Relaxed structures: MoTe2

One point defect at a time was put into MoTe2: Mo vacancy; Te interstitial. The perfect cell has 24 atoms. Its lattice was held, and the atoms relaxed.

MoTe2 (P63/mmc), relaxed in optB88-vdW (CP2K):
{"group": "P6_3/mmc", "cell": {"a": 3.63, "c": 14.455}, "sites": [["Mo", "2d", "1/3", "2/3", 0.75], ["Te", "4f", "1/3", "2/3", 0.1242]]}

A neutral Mo vacancy in MoTe2 (P63/mmc), 24-atom cell, relaxed in r2SCAN+rVV10 (VASP):
{"group": "P-6m2", "cell": {"a": 7.092, "c": 14.203}, "sites": [["Mo", "1f", "2/3", "1/3", 0.5], ["Mo", "3j", 0.5069, 0.0137, 0], ["Mo", "3k", 0.1666, 0.3333, 0.5], ["Te", "2g", 0, 0, 0.3735], ["Te", "2i", "2/3", "1/3", 0.1309], ["Te", "6n", 0.0002, 0.5001, 0.3734], ["Te", "6n", 0.1638, 0.3277, 0.1228]]}

A neutral Mo vacancy in MoTe2 (P63/mmc), 24-atom cell, relaxed in optB88-vdW (CP2K):
{"group": "P-6m2", "cell": {"a": 7.261, "c": 14.455}, "sites": [["Mo", "1f", "2/3", "1/3", 0.5], ["Mo", "3j", 0.5049, 0.0097, 0], ["Mo", "3k", 0.1667, 0.3333, 0.5], ["Te", "2g", 0, 0, 0.3742], ["Te", "2i", "2/3", "1/3", 0.1291], ["Te", "6n", 0.0001, 0.5001, 0.3741], ["Te", "6n", 0.1655, 0.3309, 0.1231]]}
